K2TlNbO4 (I-42m)

K2TlNbO4 was modelled from Na2TlNbO4 (I-42m) by replacing Na by K.

Method
The geometry is from HSE06 (VASP, 520 eV cutoff) under symmetry constraints. Values from r2SCAN (VASP), the machine-learned potential SevenNet-l3i5 and MS-PBEl (VASP) follow a separate relaxation.

Computing times, on virtual CPUs of a shared Intel Xeon server
Method | k-points | One run
HSE06 (VASP) | 3×3×3 | 4.1 min on 8 CPUs
r2SCAN (VASP) | 6×6×6 | 4.6 min on 1 CPU
MS-PBEl (VASP) | 6×6×6 | 6.6 min on 1 CPU
DD-r2SCANH (VASP) | 3×3×3 | 6.2 min on 4 CPUs
G0W0@PBEsol (VASP) | 4×4×4 | 41 min on 16 CPUs
evGW@r2SCAN (VASP) | 2×2×2 | 6.3 min on 8 CPUs
SevenNet-l3i5 | n/a | under 1 s on 1 CPU
One run is the wall time to compute the 8-atom cell from scratch, at fixed geometry with those k-points, plus any analysis of its bands, orbitals and charges, which differs between methods. One run of DD-r2SCANH (VASP) leaves out the run for its permittivity. Semilocal runs correct the energies, forces and stresses of HSE06 (VASP) for a coarse k-mesh, and a single run's time leaves them out.

A machine-learned potential finds that this structure, once disturbed, distorts and gains at least 51 meV per atom. Spin-orbit coupling is left out of the properties listed below, though the crystal holds Tl. MS-PBEl is a meta-GGA “made simple”, meant for molecules on metals. MS-PBEl typically makes a semiconductor's gap 0.7 eV too narrow. The HSE06 k-mesh is coarse, which can put its gap about 0.05 eV off.

Structure
data_K2TlNbO4
_symmetry_space_group_name_H-M 'I-42m'
_symmetry_Int_Tables_number 121
_cell_length_a 6.723
_cell_length_b 6.723
_cell_length_c 7.3
_cell_angle_alpha 90
_cell_angle_beta 90
_cell_angle_gamma 90
loop_
_atom_site_label
_atom_site_fract_x
_atom_site_fract_y
_atom_site_fract_z
O1 0.158 0.158 0.3529
K1 0 0.5 0.25
Nb1 0 0 0.5
Tl1 0 0 0

Stability
At 0 K, PBEsol in the program VASP finds it unstable, with imaginary vibration at the zone centre (down to 59i cm⁻¹).

Properties
Band gap (eV): HSE06 gives 4.92, r2SCAN gives 4.14, MS-PBEl gives 3.87
Formation energy (eV/atom): HSE06 gives −2.023, r2SCAN gives −2.154, SevenNet-l3i5 gives −1.929, MS-PBEl gives −1.938
Volume per atom (Å³): HSE06 gives 20.62, r2SCAN gives 20.11, SevenNet-l3i5 gives 21.13, MS-PBEl gives 21.37
Highest TO phonon at Γ (cm⁻¹): SevenNet-l3i5 gives 782

evGW@r2SCAN tends to overestimate gaps. The self-consistent evGW@r2SCAN in the program VASP gives a band gap of 5.90 eV. The hybrid DD-r2SCANH in the program VASP disagrees on the band gap, giving 6.16 eV.